Computed properties of HfW2MoS8 (P-6m2)

This crystal was modelled from NbW2MoS8 (P-6m2; itself made from WS2 by substitution) by replacing Nb by Hf.

PBE+D3(BJ): plane-wave DFT (VASP), gave the structure

Computing times, on virtual CPUs of a shared server
Method | k-points | One run
PBE+D3(BJ) (VASP) | 11×11×1 | 8.1 min on 2 CPUs
One run is the wall time to compute the 12-atom cell from scratch, at fixed geometry with those k-points, plus any analysis of its bands, orbitals and charges, which differs between methods.

The density of states is a broadened average over interpolated bands, and can be 20% or more from the value at the Fermi level itself. The formation energy's elemental references include the S8 molecule.

{"space_group": "P-6m2 (No. 187)", "abc_angstrom": [3.235, 3.235, 24.151], "angles": [90, 90, 120], "sites": [["S", "2g", 0, 0, 0.1839], ["S", "2i", 0.6667, 0.3333, 0.0636], ["S", "2g", 0, 0, 0.3119], ["S", "2i", 0.6667, 0.3333, 0.4321], ["Hf", "1b", 0, 0, 0.5], ["Mo", "1a", 0, 0, 0], ["W", "2i", 0.6667, 0.3333, 0.2478]]}

Method | Formation energy (eV/atom) | Volume per atom (Å³) | Density of states within 0.4 eV of E_F (states/eV per atom)
PBE+D3(BJ) | −1.036 | 18.24 | 0.10

It has no band gap in PBE+D3(BJ), and the states at the Fermi level are mainly Hf d, W d and S p.